Relaxed structures: LiCN

In LiCN, every C atom was replaced by Si or Ge. Each began in the structure of LiCN, and the atoms and the lattice relaxed within its symmetry.

LiCN (Pnma), relaxed in PBEsol (Quantum ESPRESSO):
{"group": "Pnma", "cell": {"a": 8.669, "b": 3.657, "c": 6.581}, "sites": [["C", "4c", 0.1961, 0.75, 0.7404], ["Li", "4c", 0.1238, 0.25, 0.0255], ["N", "4c", 0.0952, 0.75, 0.8605]]}

LiCN (Pnma), relaxed in HSE06 (VASP):
{"group": "Pnma", "cell": {"a": 8.657, "b": 3.685, "c": 6.687}, "sites": [["C", "4c", 0.199, 0.75, 0.7481], ["Li", "4c", 0.1231, 0.25, 0.0309], ["N", "4c", 0.1002, 0.75, 0.8672]]}

LiGeN (Pnma), unstable to distortion according to a learned potential, relaxed in PBEsol (Quantum ESPRESSO):
{"group": "Pnma", "cell": {"a": 9.22, "b": 3.644, "c": 8.871}, "sites": [["Ge", "4c", 0.2398, 0.75, 0.7872], ["Li", "4c", 0.0904, 0.25, 0.0181], ["N", "4c", 0.1245, 0.75, 0.9342]]}

LiGeN (Pnma), unstable to distortion according to a learned potential, relaxed in LDA (GPAW):
{"group": "Pnma", "cell": {"a": 8.683, "b": 3.61, "c": 8.815}, "sites": [["Ge", "4c", 0.2475, 0.75, 0.7799], ["Li", "4c", 0.0942, 0.25, 0.0139], ["N", "4c", 0.1313, 0.75, 0.9341]]}

LiGeN (Pnma), unstable to distortion according to a learned potential, relaxed in r2SCAN (VASP):
{"group": "Pnma", "cell": {"a": 9.296, "b": 3.665, "c": 8.909}, "sites": [["Ge", "4c", 0.2393, 0.75, 0.7905], ["Li", "4c", 0.0902, 0.25, 0.0208], ["N", "4c", 0.1233, 0.75, 0.9343]]}

LiGeN (Pnma), unstable to distortion according to a learned potential, relaxed in HSE06 (VASP):
{"group": "Pnma", "cell": {"a": 9.529, "b": 3.703, "c": 8.953}, "sites": [["Ge", "4c", 0.2396, 0.75, 0.7987], ["Li", "4c", 0.0854, 0.25, 0.0173], ["N", "4c", 0.1222, 0.75, 0.9364]]}
